Relaxed structures: Co2AuCuSn4

Films of Co2AuCuSn4 were cut with (10-10) or (11-20) faces. Each has the bulk's composition, and bare surfaces. The in-plane lattice was held at the bulk's, and all atoms relaxed.

The (11-20) surface of Co2AuCuSn4 (P-3m1), 10.1 Å film, relaxed in r2SCAN:
40
Lattice="10.4017 0 0 0 7.0042 0 0 0 21.0448" pbc="T T F"
Sn 8.786 1.253 6.44
Sn 1.616 5.751 6.44
Sn 3.929 1.204 6.514
Au 0 3.502 6.511
Sn 6.473 5.8 6.514
Co 2.704 3.46 6.581
Cu 5.201 3.502 6.572
Co 7.698 3.544 6.581
Au 0 0 8.432
Co 2.673 0.001 8.423
Co 7.728 -0.001 8.423
Cu 5.201 0 8.545
Sn 1.595 2.331 8.501
Sn 6.599 2.329 8.507
Sn 3.802 4.675 8.507
Sn 8.807 4.673 8.501
Sn 3.796 1.142 10.522
Sn 8.806 1.13 10.522
Au 0 3.502 10.522
Co 2.687 3.501 10.522
Cu 5.201 3.502 10.522
Co 7.715 3.503 10.522
Sn 1.595 5.874 10.522
Sn 6.606 5.862 10.522
Cu 5.201 0 12.5
Sn 1.595 2.331 12.543
Sn 6.599 2.329 12.538
Sn 3.802 4.675 12.538
Sn 8.807 4.673 12.543
Au 0 0 12.613
Co 2.673 0.001 12.622
Co 7.728 -0.001 12.622
Sn 3.929 1.204 14.531
Au 0 3.502 14.534
Co 2.704 3.46 14.464
Cu 5.201 3.502 14.472
Co 7.698 3.544 14.464
Sn 6.473 5.8 14.531
Sn 8.786 1.253 14.605
Sn 1.616 5.751 14.605

The (11-20) surface of Co2AuCuSn4 (P-3m1), 10.1 Å film, relaxed in PBEsol:
40
Lattice="10.3344 0 0 0 6.967 0 0 0 21.0448" pbc="T T F"
Sn 3.903 1.198 6.536
Sn 8.735 1.245 6.465
Au 0 3.484 6.514
Sn 1.6 5.723 6.465
Sn 6.431 5.769 6.536
Co 2.686 3.445 6.599
Cu 5.167 3.484 6.568
Co 7.649 3.522 6.599
Au 0 0 8.446
Co 2.657 0.001 8.44
Co 7.677 6.966 8.44
Sn 1.566 2.321 8.512
Sn 6.537 2.32 8.521
Sn 3.797 4.647 8.521
Sn 8.769 4.646 8.512
Cu 5.167 0 8.557
Sn 3.782 1.141 10.522
Sn 8.762 1.125 10.522
Au 0 3.484 10.522
Co 2.666 3.484 10.522
Cu 5.167 3.484 10.522
Co 7.669 3.483 10.522
Sn 1.572 5.842 10.522
Sn 6.552 5.826 10.522
Cu 5.167 0 12.488
Sn 1.566 2.321 12.533
Sn 6.537 2.32 12.524
Sn 3.797 4.647 12.524
Sn 8.769 4.646 12.533
Au 0 0 12.599
Co 2.657 0.001 12.605
Co 7.677 6.966 12.605
Co 2.686 3.445 14.446
Co 7.649 3.522 14.446
Sn 3.903 1.198 14.509
Au 0 3.484 14.531
Cu 5.167 3.484 14.477
Sn 6.431 5.769 14.509
Sn 8.735 1.245 14.58
Sn 1.6 5.723 14.58
